Tetragonal Pd5ZnAs from first principles

Pd5ZnAs was built from Pd5ZnP (P4/mmm) by replacing P by As.

Our DFT code relaxed the cell in r2SCAN, with our DFT code's soft PAW datasets, plane waves to 500 eV, Gaussian smearing of 0.1 eV. A copy was also relaxed with the hybrid HSE06 (our DFT code), PBEsol (our DFT code) and the machine-learned potential PET-OMat-S.

Computing times, on virtual CPUs of a shared AMD EPYC server
Method | k-points | One run
r2SCAN (our DFT code) | 10×10×6 | 81 s on 1 CPU
r2SCAN (GPAW) | 10×10×6 | not given
PBEsol (our DFT code) | 10×10×6 | 54 s on 1 CPU
r2SCAN+D3(BJ)-ATM (our DFT code) | 10×10×6 | 29 s on 1 CPU
HSE06 (our DFT code) | 8×8×5 | 32 s on 6 CPUs
PET-OMat-S | n/a | under 1 s on 1 CPU
One run is the wall time to compute the 7-atom cell from scratch, at fixed geometry with those k-points, plus any analysis of its bands, orbitals and charges, which differs between methods.

HSE06 tends to make a metal's bands too wide and its moments too large, so a GGA is often nearer to measurement. The density of states is a broadened average over interpolated bands, and can be 20% or more from the value at the Fermi level itself.

Formation energy (eV/atom): r2SCAN gives −0.434, HSE06 gives −0.591, PBEsol gives −0.412, PET-OMat-S gives −0.415
Volume per atom (Å³): r2SCAN gives 15.38, HSE06 gives 15.37, PBEsol gives 15.05, PET-OMat-S gives 15.80
Bulk modulus (GPa): HSE06 gives 158, PBEsol gives 176, PET-OMat-S gives 145
Density of states at E_F (states/eV per atom): r2SCAN gives 0.34, HSE06 gives 0.25, PBEsol gives 0.41
Shear modulus (GPa): HSE06 gives 59, PBEsol gives 61, PET-OMat-S gives 52
Debye temperature from elasticity (K): HSE06 gives 321, PBEsol gives 326, PET-OMat-S gives 302
Highest phonon at Γ (cm⁻¹): r2SCAN gives 238, HSE06 gives 241, PBEsol gives 249, PET-OMat-S gives 231

It has no band gap in r2SCAN. It has none in HSE06 either.

At 0 K, r2SCAN finds no imaginary vibration at the zone centre.

The crystal is tetragonal (P4/mmm). Its primitive cell in extended XYZ format, in Å:
7
Lattice="3.9593 0 0 0 3.9593 0 0 0 6.8656" pbc="T T T"
As 0 0 3.433
Zn 1.98 1.98 0
Pd 0 0 0
Pd 0 1.98 1.921
Pd 0 1.98 4.944
Pd 1.98 0 1.921
Pd 1.98 0 4.944